Orthorhombic Fe2Sn3Pb from first principles

This crystal was built from FeSn2 (I4/mcm) by replacing 25% of the Sn by Pb in an ordered pattern.

How was it computed?
The geometry is from r2SCAN (VASP, 450 eV cutoff) under symmetry constraints. Values from PBEsol (VASP) and the machine-learned potential SevenNet-l3i5 follow a separate relaxation.

Computing times, on virtual CPUs of a shared Intel Xeon server
Method | k-points | One run
r2SCAN (VASP) | 9×9×9 | not given
PBEsol (VASP) | 9×9×9 | not given
SevenNet-l3i5 | n/a | under 1 s on 1 CPU
PBEsol+DMFT (w2dynamics) | 8×8×8 | 6.5 min on 8 CPUs
One run is the wall time to compute the 6-atom cell from scratch, at fixed geometry with those k-points, plus any analysis of its bands, orbitals and charges, which differs between methods. DMFT's k-points and times are for primitive cells, which can have fewer atoms, and one run covers its bands and all the iterations of its loop.

r2SCAN tends to overstate a metal's moments. The density of states is a broadened average over interpolated bands, and can be 20% or more from the value at the Fermi level itself. Bulk Fe2Sn3Pb was computed with parallel spins. At its relaxed geometry under PBEsol, the lower of two antiparallel starts ends within 15 meV per magnetic atom, so the true order is left open. That test may not hold for r2SCAN, which finds much larger moments.

Where are the atoms?
Orthorhombic, Fmm2 (No. 42), with a = 5.364 Å, b = 9.598 Å, c = 9.474 Å
Fe 8b (1/4, 1/4, 0.253)
Pb 4a (0, 0, 0.159)
Sn 4a (0, 0, 0.835), 8c (0, 0.162, 0.500)

What is known of its stability?
At 0 K, SevenNet-l3i5 finds a vibration that is very soft or unstable. In r2SCAN it is unstable against its elements.

What does the calculation predict?
Property | Method and value
Formation energy (eV/atom) | r2SCAN gives 0.194, PBEsol gives 0.044, SevenNet-l3i5 gives 0.118
Spin moment per atom (μB) | r2SCAN gives 0.77, PBEsol gives 0.52
Volume per atom (Å³) | r2SCAN gives 20.32, PBEsol gives 18.83, SevenNet-l3i5 gives 20.14
Bulk modulus (GPa) | SevenNet-l3i5 gives 74
Density of states within 0.4 eV of E_F (states/eV per atom) | r2SCAN gives 0.58, PBEsol gives 0.68

It has no band gap in r2SCAN, and the states at the Fermi level are mainly Fe d. Dynamical mean-field theory (PBEsol+DMFT in w2dynamics; U = 6.6 eV and J = 0.82 eV on Fe d) describes the paramagnet at 600 K. Such results depend on U and J. The paramagnet is a metal whose quasiparticles are damped, so its mass enhancement is rough. It has a mass enhancement of 4.7 and unscreened d moments of up to 1.7 μB.